Relaxed structures: SiO2

In SiO2, a fraction x of the Si atoms was replaced by W. Every composition used one cell of 12 atoms with 4 of these sites, and the atoms and the lattice relaxed.

SiO2 (P42/mnm), relaxed in SOGGA (VASP):
{"group": "P4_2/mnm", "cell": {"a": 4.188, "c": 2.68}, "sites": [["O", "4f", 0.1943, 0.8057, 0.5], ["Si", "2a", 0, 0, 0]]}

WSi3O8 (Immm), relaxed in PBEsol (VASP):
{"group": "Immm", "cell": {"a": 5.71, "b": 5.979, "c": 6.166}, "sites": [["O", "4i", 0, 0, 0.3125], ["O", "4j", 0, 0.5, 0.188], ["O", "8n", 0.2238, 0.297, 0.5], ["Si", "2b", 0, 0.5, 0.5], ["Si", "4f", 0.249, 0.5, 0], ["W", "2a", 0, 0, 0]]}

WSi3O8 (Immm), relaxed in SOGGA (VASP):
{"group": "Immm", "cell": {"a": 5.701, "b": 5.97, "c": 6.155}, "sites": [["O", "4i", 0, 0, 0.3125], ["O", "4j", 0, 0.5, 0.1882], ["O", "8n", 0.2238, 0.2969, 0.5], ["Si", "2b", 0, 0.5, 0.5], ["Si", "4f", 0.2489, 0.5, 0], ["W", "2a", 0, 0, 0]]}

WSiO4 (I41md), relaxed in r2SCAN (VASP):
{"group": "I4_1md", "cell": {"a": 6.12, "c": 6.057}, "sites": [["O", "8b", 0, 0.1933, 0.0365], ["O", "8b", 0, 0.1953, 0.4699], ["Si", "4a", 0, 0, 0.2488], ["W", "4a", 0, 0, 0.7386]]}

WSiO4 (I41md), relaxed in SOGGA (VASP):
{"group": "I4_1md", "cell": {"a": 6.112, "c": 6.028}, "sites": [["O", "8b", 0, 0.1916, 0.0338], ["O", "8b", 0, 0.1963, 0.4717], ["Si", "4a", 0, 0, 0.2499], ["W", "4a", 0, 0, 0.7391]]}

W3SiO8 (Immm), relaxed in PBEsol (VASP):
{"group": "Immm", "cell": {"a": 5.829, "b": 6.305, "c": 6.634}, "sites": [["O", "4i", 0, 0, 0.2004], ["O", "4j", 0, 0.5, 0.2659], ["O", "8n", 0.2248, 0.3115, 0], ["Si", "2d", 0, 0.5, 0], ["W", "2c", 0, 0, 0.5], ["W", "4e", 0.221, 0.5, 0.5]]}

W3SiO8 (Immm), relaxed in SOGGA (VASP):
{"group": "Immm", "cell": {"a": 5.821, "b": 6.29, "c": 6.622}, "sites": [["O", "4i", 0, 0, 0.2004], ["O", "4j", 0, 0.5, 0.2659], ["O", "8n", 0.2247, 0.3114, 0], ["Si", "2d", 0, 0.5, 0], ["W", "2c", 0, 0, 0.5], ["W", "4e", 0.2208, 0.5, 0.5]]}

WO2 (P42/mnm), relaxed in SOGGA (VASP):
{"group": "P4_2/mnm", "cell": {"a": 4.962, "c": 2.666}, "sites": [["O", "4f", 0.2198, 0.7802, 0.5], ["W", "2a", 0, 0, 0]]}
